Relaxed structures: MgMnMo2N4

The amount of C in MgMnMo2N4 was varied, by putting it in place of one N atom (next to 3 Mn and 3 Mo) in cells of 32 and 8 atoms. In each cell the atoms and the lattice relaxed.

MgMnMo2N4 (P-3m1), spin-polarized, relaxed in LDA (GPAW):
{"group": "P-3m1", "cell": {"a": 2.833, "c": 10.485}, "sites": [["Mg", "1b", 0, 0, 0.5], ["Mn", "1a", 0, 0, 0], ["Mo", "2c", 0, 0, 0.2431], ["N", "2d", "1/3", "2/3", 0.115], ["N", "2d", "1/3", "2/3", 0.3666]]}

C substituting for N (next to 3 Mn and 3 Mo) in MgMnMo2N4 (P-3m1), 6.25% C, spin-polarized, relaxed in r2SCAN (our DFT code):
{"group": "P3m1", "cell": {"a": 5.821, "c": 10.902}, "sites": [["C", "1a", 0, 0, 0.8699], ["Mg", "1c", "2/3", "1/3", 0.501], ["Mg", "3d", 0.1666, 0.3332, 0.5011], ["Mn", "1c", "2/3", "1/3", 0.9997], ["Mn", "3d", 0.1633, 0.3266, 0.998], ["Mo", "1c", "2/3", "1/3", 0.2517], ["Mo", "1c", "2/3", "1/3", 0.7483], ["Mo", "3d", "1/6", 0.3333, 0.2515], ["Mo", "3d", 0.1669, 0.3337, 0.7489], ["N", "1a", 0, 0, 0.6285], ["N", "1b", "1/3", "2/3", 0.1302], ["N", "1b", "1/3", "2/3", 0.3709], ["N", "3d", 0.332, 0.166, 0.1334], ["N", "3d", 0.3333, 0.1667, 0.3712], ["N", "3d", 0.5003, 0.0006, 0.8677], ["N", "3d", 0.5012, 0.0023, 0.6282]]}

C substituting for N (next to 3 Mn and 3 Mo) in MgMnMo2N4 (P-3m1), 6.25% C, spin-polarized, relaxed in PBEsol (our DFT code):
{"group": "P3m1", "cell": {"a": 5.718, "c": 10.604}, "sites": [["C", "1a", 0, 0, 0.8874], ["Mg", "1c", "2/3", "1/3", 0.5003], ["Mg", "3d", 0.1666, 0.3331, 0.5003], ["Mn", "1c", "2/3", "1/3", 0.9992], ["Mn", "3d", 0.165, 0.33, 0.9978], ["Mo", "1c", "2/3", "1/3", 0.2434], ["Mo", "1c", "2/3", "1/3", 0.7567], ["Mo", "3d", 0.1666, 0.3331, 0.7562], ["Mo", "3d", 0.1668, 0.3335, 0.2434], ["N", "1a", 0, 0, 0.6327], ["N", "1b", "1/3", "2/3", 0.1191], ["N", "1b", "1/3", "2/3", 0.3668], ["N", "3d", 0.0012, 0.5006, 0.8856], ["N", "3d", 0.3334, 0.1667, 0.3662], ["N", "3d", 0.334, 0.167, 0.1156], ["N", "3d", 0.501, 0.0021, 0.6331]]}

C substituting for N (next to 3 Mn and 3 Mo) in MgMnMo2N4 (P-3m1), 25% C, spin-polarized, relaxed in r2SCAN (our DFT code):
8
Lattice="2.9139 0 0 -1.4569 2.5235 0 0 0 10.7811" pbc="T T T"
N 0 1.682 1.374
Mo 0 0 2.682
N 0 1.682 3.974
Mg 0 0 5.427
N 1.457 0.841 6.779
Mo 0 0 8.117
C 1.457 0.841 9.426
Mn 0 0 10.735

C substituting for N (next to 3 Mn and 3 Mo) in MgMnMo2N4 (P-3m1), 25% C, spin-polarized, relaxed in PBEsol (our DFT code):
8
Lattice="2.8655 0 0 -1.4327 2.4816 0 0 0 10.6352" pbc="T T T"
N 0 1.654 1.266
Mo 0 0 2.583
N 0 1.654 3.883
Mg 0 0 5.327
N 1.433 0.827 6.712
Mo 0 0 8.03
C 1.433 0.827 9.446
Mn 0 0 10.612

C substituting for N (next to 3 Mn and 3 Mo) in MgMnMo2N4 (P-3m1), 25% C, spin-polarized, relaxed in LDA (GPAW) (doubtful):
8
Lattice="2.8267 0 0 -1.4134 2.448 0 0 0 10.5613" pbc="T T T"
N 0 1.632 1.274
Mo 0 0 2.568
N 0 1.632 3.861
Mg 0 0 5.285
N 1.413 0.816 6.658
Mo 0 0 7.967
C 1.413 0.816 9.381
Mn 0 0 10.531
